Relaxed structures: Ni2Sn

In Ni2Sn, every Sn atom was replaced by Si or In. Each began in the structure of Ni2Sn, and the atoms and the lattice relaxed within its symmetry.

Ni2Sn (P63/mmc), relaxed in LDA (CP2K):
{"group": "P6_3/mmc", "cell": {"a": 4.182, "c": 5.16}, "sites": [["Ni", "2a", 0, 0, 0], ["Ni", "2d", "1/3", "2/3", 0.75], ["Sn", "2c", "1/3", "2/3", 0.25]]}

Ni2Si (P63/mmc), unstable to distortion according to a learned potential, relaxed in LDA (CP2K):
{"group": "P6_3/mmc", "cell": {"a": 3.83, "c": 4.866}, "sites": [["Ni", "2a", 0, 0, 0], ["Ni", "2d", "1/3", "2/3", 0.75], ["Si", "2c", "1/3", "2/3", 0.25]]}

Ni2In (P63/mmc), unstable to distortion according to a learned potential, relaxed in LDA (CP2K):
{"group": "P6_3/mmc", "cell": {"a": 4.214, "c": 5.106}, "sites": [["In", "2c", "1/3", "2/3", 0.25], ["Ni", "2a", 0, 0, 0], ["Ni", "2d", "1/3", "2/3", 0.75]]}
